Relaxed structures: LaO2

In LaO2, a fraction x of the La atoms was replaced by Y. Every composition used one cell of 12 atoms with 4 of these sites, and the atoms and the lattice relaxed.

LaO2 (Amm2), relaxed in HSE06 (our DFT code):
{"group": "Amm2", "cell": {"a": 4.297, "b": 3.736, "c": 11.549}, "sites": [["La", "2a", 0, 0, 0.9999], ["La", "2b", 0.5, 0, 0.2867], ["O", "2a", 0, 0, 0.3739], ["O", "2b", 0.5, 0, 0.9107], ["O", "4c", 0.171, 0, 0.6482]]}

LaO2 (Amm2), relaxed in AM05 (VASP):
{"group": "Amm2", "cell": {"a": 4.272, "b": 3.72, "c": 11.481}, "sites": [["La", "2a", 0, 0, 0.0004], ["La", "2b", 0.5, 0, 0.286], ["O", "2a", 0, 0, 0.3739], ["O", "2b", 0.5, 0, 0.9104], ["O", "4c", 0.1738, 0, 0.6485]]}

LaO2 (started in Amm2), relaxed in MS0 (VASP):
{"group": "Pm", "cell": {"a": 3.744, "b": 4.286, "c": 6.081, "beta": 107.92}, "sites": [["La", "1a", 0.9999, 0, 0.9997], ["La", "1b", 0.713, 0.5, 0.4262], ["O", "1a", 0.6256, 0, 0.2513], ["O", "1b", 0.0894, 0.5, 0.1787], ["O", "2c", 0.3523, 0.1798, 0.7044]]}

La3YO8 (Cm), relaxed in HSE06 (our DFT code):
{"group": "Cm", "cell": {"a": 7.34, "b": 8.57, "c": 5.913, "beta": 108.17}, "sites": [["La", "2a", 0.0043, 0.5, 0.0104], ["La", "4b", 0.143, 0.2461, 0.5751], ["O", "2a", 0.1853, 0, 0.7575], ["O", "2a", 0.1897, 0.5, 0.7451], ["O", "4b", 0.3017, 0.0857, 0.2892], ["O", "4b", 0.3429, 0.4143, 0.2842], ["O", "4b", 0.4586, 0.2537, 0.8354], ["Y", "2a", 0.4958, 0.5, 0.9897]]}

La3YO8 (Cm), relaxed in PBEsol (our DFT code):
{"group": "Cm", "cell": {"a": 7.302, "b": 8.523, "c": 5.849, "beta": 108.24}, "sites": [["La", "2a", 0.0044, 0.5, 0.0119], ["La", "4b", 0.1424, 0.2467, 0.5717], ["O", "2a", 0.1854, 0, 0.7554], ["O", "2a", 0.189, 0.5, 0.7441], ["O", "4b", 0.3019, 0.087, 0.2903], ["O", "4b", 0.3431, 0.413, 0.2863], ["O", "4b", 0.4588, 0.2536, 0.836], ["Y", "2a", 0.4962, 0.5, 0.9904]]}

La3YO8 (Cm), relaxed in r2SCAN (our DFT code):
{"group": "Cm", "cell": {"a": 7.361, "b": 8.593, "c": 5.896, "beta": 108.25}, "sites": [["La", "2a", 0.0043, 0.5, 0.0113], ["La", "4b", 0.1426, 0.2465, 0.5726], ["O", "2a", 0.1849, 0, 0.7556], ["O", "2a", 0.1894, 0.5, 0.7435], ["O", "4b", 0.3015, 0.0869, 0.2899], ["O", "4b", 0.3433, 0.4131, 0.2854], ["O", "4b", 0.4591, 0.2538, 0.8371], ["Y", "2a", 0.4961, 0.5, 0.9901]]}

La3YO8 (Cm), relaxed in AM05 (VASP):
{"group": "Cm", "cell": {"a": 7.311, "b": 8.528, "c": 5.878, "beta": 108.18}, "sites": [["La", "2a", 0.0044, 0.5, 0.0114], ["La", "4b", 0.1429, 0.2465, 0.5739], ["O", "2a", 0.1858, 0, 0.7567], ["O", "2a", 0.1893, 0.5, 0.7455], ["O", "4b", 0.3016, 0.0871, 0.2893], ["O", "4b", 0.343, 0.4129, 0.2851], ["O", "4b", 0.4586, 0.2535, 0.835], ["Y", "2a", 0.4962, 0.5, 0.9904]]}

LaYO4 (P1), relaxed in PBEsol (our DFT code):
12
Lattice="0.0523 4.1945 3.617 -0.0514 -4.1859 3.6071 5.4932 0.0679 -1.8054" pbc="T T T"
O 4.132 0.059 -0.016
O 1.636 -0.781 1.595
O 1.593 0.702 1.631
O 4.543 -2.035 1.779
O 4.569 2.204 1.834
La 3.052 -2.04 3.604
La 0.07 0.022 3.63
O 4.033 0.129 3.629
Y 3.287 2.245 3.622
Y 5.432 0.068 5.404
O 1.613 -0.78 5.627
O 1.588 0.705 5.593

LaYO4 (P1), relaxed in AM05 (VASP):
12
Lattice="0.0545 4.1987 3.6219 -0.0538 -4.1902 3.6122 5.5186 0.0707 -1.808" pbc="T T T"
O 4.157 0.063 -0.015
O 1.641 -0.785 1.596
O 1.594 0.701 1.631
O 4.559 -2.033 1.783
O 4.588 2.209 1.836
La 3.075 -2.041 3.608
La 0.066 0.023 3.636
O 4.059 0.132 3.634
Y 3.314 2.253 3.628
Y 5.457 0.071 5.41
O 1.616 -0.782 5.635
O 1.588 0.706 5.602

LaYO4 (P1), relaxed in MS0 (VASP):
12
Lattice="0.0558 4.2118 3.6462 -0.0598 -4.2044 3.6377 5.5688 0.0754 -1.824" pbc="T T T"
O 4.202 0.073 -0.022
O 1.647 -0.818 1.594
O 1.603 0.724 1.647
O 4.596 -2.029 1.79
O 4.629 2.218 1.846
La 3.115 -2.041 3.629
Y 3.343 2.268 3.647
La 0.056 0.023 3.663
O 4.098 0.136 3.658
Y 5.51 0.076 5.446
O 1.591 0.726 5.638
O 1.614 -0.817 5.684

LaY3O8 (Cm), relaxed in PBEsol (our DFT code):
{"group": "Cm", "cell": {"a": 7.018, "b": 8.362, "c": 5.648, "beta": 108.1}, "sites": [["La", "2a", 0.3892, 0, 0.5587], ["O", "2a", 0.2071, 0, 0.8455], ["O", "2a", 0.2146, 0.5, 0.8408], ["O", "4b", 0.0668, 0.1617, 0.2898], ["O", "4b", 0.0774, 0.3393, 0.2881], ["O", "4b", 0.436, 0.2538, 0.7439], ["Y", "2a", 0.3982, 0.5, 0.5899], ["Y", "4b", 0.2491, 0.2511, 0.996]]}

LaY3O8 (Cm), relaxed in r2SCAN (our DFT code):
{"group": "Cm", "cell": {"a": 7.068, "b": 8.417, "c": 5.69, "beta": 108.09}, "sites": [["La", "2a", 0.3893, 0, 0.559], ["O", "2a", 0.207, 0, 0.8464], ["O", "2a", 0.215, 0.5, 0.8411], ["O", "4b", 0.0661, 0.1616, 0.2892], ["O", "4b", 0.0777, 0.3393, 0.2874], ["O", "4b", 0.4361, 0.2539, 0.7442], ["Y", "2a", 0.3985, 0.5, 0.5908], ["Y", "4b", 0.249, 0.2512, 0.9956]]}

LaY3O8 (Cm), relaxed in AM05 (VASP):
{"group": "Cm", "cell": {"a": 7.028, "b": 8.369, "c": 5.672, "beta": 108.03}, "sites": [["La", "2a", 0.3897, 0, 0.5603], ["O", "2a", 0.207, 0, 0.8445], ["O", "2a", 0.2142, 0.5, 0.8398], ["O", "4b", 0.0667, 0.1614, 0.289], ["O", "4b", 0.0769, 0.3393, 0.2873], ["O", "4b", 0.4364, 0.2537, 0.745], ["Y", "2a", 0.3989, 0.5, 0.5918], ["Y", "4b", 0.249, 0.2511, 0.9957]]}

YO2 (Amm2), relaxed in HSE06 (our DFT code):
{"group": "Amm2", "cell": {"a": 4.121, "b": 3.465, "c": 10.674}, "sites": [["O", "2a", 0, 0, 0.3688], ["O", "2b", 0.5, 0, 0.9172], ["O", "4c", 0.1788, 0, 0.6476], ["Y", "2a", 0, 0, 0.9972], ["Y", "2b", 0.5, 0, 0.2893]]}

YO2 (started in Amm2), relaxed in PBEsol (our DFT code):
{"group": "Pm", "cell": {"a": 3.446, "b": 4.105, "c": 5.564, "beta": 108.03}, "sites": [["O", "1a", 0.6322, 0, 0.2644], ["O", "1b", 0.0822, 0.5, 0.1645], ["O", "2c", 0.3517, 0.1816, 0.7033], ["Y", "1a", 0.0025, 0, 0.0048], ["Y", "1b", 0.7121, 0.5, 0.4244]]}

YO2 (Amm2), relaxed in r2SCAN (our DFT code):
{"group": "Amm2", "cell": {"a": 4.13, "b": 3.469, "c": 10.656}, "sites": [["O", "2a", 0, 0, 0.632], ["O", "2b", 0.5, 0, 0.0822], ["O", "4c", 0.1819, 0, 0.3519], ["Y", "2a", 0, 0, 0.0025], ["Y", "2b", 0.5, 0, 0.7118]]}

YO2 (Amm2), relaxed in AM05 (VASP):
{"group": "Amm2", "cell": {"a": 4.11, "b": 3.452, "c": 10.622}, "sites": [["O", "2a", 0, 0, 0.6317], ["O", "2b", 0.5, 0, 0.0826], ["O", "4c", 0.1817, 0, 0.352], ["Y", "2a", 0, 0, 0.0026], ["Y", "2b", 0.5, 0, 0.7115]]}

YO2 (started in Amm2), relaxed in MS0 (VASP):
{"group": "Pm", "cell": {"a": 3.475, "b": 4.134, "c": 5.63, "beta": 107.92}, "sites": [["O", "1a", 0.6309, 0, 0.2619], ["O", "1b", 0.0826, 0.5, 0.1653], ["O", "2c", 0.353, 0.1872, 0.7053], ["Y", "1a", 0.0029, 0, 0.0054], ["Y", "1b", 0.71, 0.5, 0.4216]]}
